Relaxed structures: Ti3Zn2Cd

In Ti3Zn2Cd, a fraction x of the Cd atoms was replaced by Al. Every composition used one cell of 12 atoms with 2 of these sites, and the atoms and the lattice relaxed.

Ti3Zn2Cd (Cmmm), spin-polarized, relaxed in PBEsol (our DFT code):
{"group": "Cmmm", "cell": {"a": 4.002, "b": 11.954, "c": 3.984}, "sites": [["Cd", "2c", 0, 0.5, 0.5], ["Ti", "2a", 0, 0, 0], ["Ti", "4i", 0, 0.3288, 0], ["Zn", "4j", 0, 0.1695, 0.5]]}

Ti3Zn2Cd (started in Cmmm), spin-polarized, relaxed in optPBE-vdW (VASP) (doubtful):
{"group": "P2/m", "cell": {"a": 4.084, "b": 4.046, "c": 6.432, "beta": 108.49}, "sites": [["Cd", "1e", 0.5, 0.5, 0], ["Ti", "1a", 0, 0, 0], ["Ti", "2m", 0.3286, 0, 0.6571], ["Zn", "2n", 0.1694, 0.5, 0.3389]]}

Ti6Zn4AlCd (C2/m), spin-polarized, relaxed in optPBE-vdW (VASP) (doubtful):
{"group": "C2/m", "cell": {"a": 8.094, "b": 7.986, "c": 6.383, "beta": 108.72}, "sites": [["Al", "2a", 0, 0, 0], ["Cd", "2b", 0, 0.5, 0], ["Ti", "4e", 0.25, 0.25, 0], ["Ti", "8j", 0.0848, 0.2455, 0.3393], ["Zn", "4i", 0.1645, 0, 0.6674], ["Zn", "4i", 0.1679, 0.5, 0.6631]]}

Ti6Zn4AlCd (C2/m), spin-polarized, relaxed in r2SCAN (our DFT code) (doubtful):
{"group": "C2/m", "cell": {"a": 8.001, "b": 8.05, "c": 6.303, "beta": 108.46}, "sites": [["Al", "2a", 0, 0, 0], ["Cd", "2b", 0, 0.5, 0], ["Ti", "4e", 0.25, 0.25, 0], ["Ti", "8j", 0.0848, 0.2457, 0.3391], ["Zn", "4i", 0.1645, 0, 0.6658], ["Zn", "4i", 0.1672, 0.5, 0.6615]]}

Ti6Zn4AlCd (C2/m), spin-polarized, relaxed in HSE06 (our DFT code) (doubtful):
{"group": "C2/m", "cell": {"a": 7.965, "b": 8.227, "c": 6.273, "beta": 108.56}, "sites": [["Al", "2a", 0, 0, 0], ["Cd", "2b", 0, 0.5, 0], ["Ti", "4e", 0.25, 0.25, 0], ["Ti", "8j", 0.0845, 0.2445, 0.3377], ["Zn", "4i", 0.1653, 0, 0.6655], ["Zn", "4i", 0.166, 0.5, 0.6604]]}

Ti3Zn2Al (P2/m), relaxed in PBEsol (our DFT code):
{"group": "P2/m", "cell": {"a": 3.938, "b": 3.896, "c": 6.223, "beta": 108.14}, "sites": [["Al", "1e", 0.5, 0.5, 0], ["Ti", "1a", 0, 0, 0], ["Ti", "2m", 0.3323, 0, 0.6641], ["Zn", "2n", 0.1662, 0.5, 0.3332]]}

Ti3Zn2Al (P2/m), relaxed in r2SCAN (our DFT code):
{"group": "P2/m", "cell": {"a": 3.978, "b": 3.899, "c": 6.303, "beta": 108.35}, "sites": [["Al", "1e", 0.5, 0.5, 0], ["Ti", "1a", 0, 0, 0], ["Ti", "2m", 0.3321, 0, 0.6641], ["Zn", "2n", 0.166, 0.5, 0.3322]]}

Ti3Zn2Al (P2/m), relaxed in HSE06 (our DFT code):
{"group": "P2/m", "cell": {"a": 4.002, "b": 3.901, "c": 6.242, "beta": 105.83}, "sites": [["Al", "1e", 0.5, 0.5, 0], ["Ti", "1a", 0, 0, 0], ["Ti", "2m", 0.3337, 0, 0.6651], ["Zn", "2n", 0.1651, 0.5, 0.333]]}
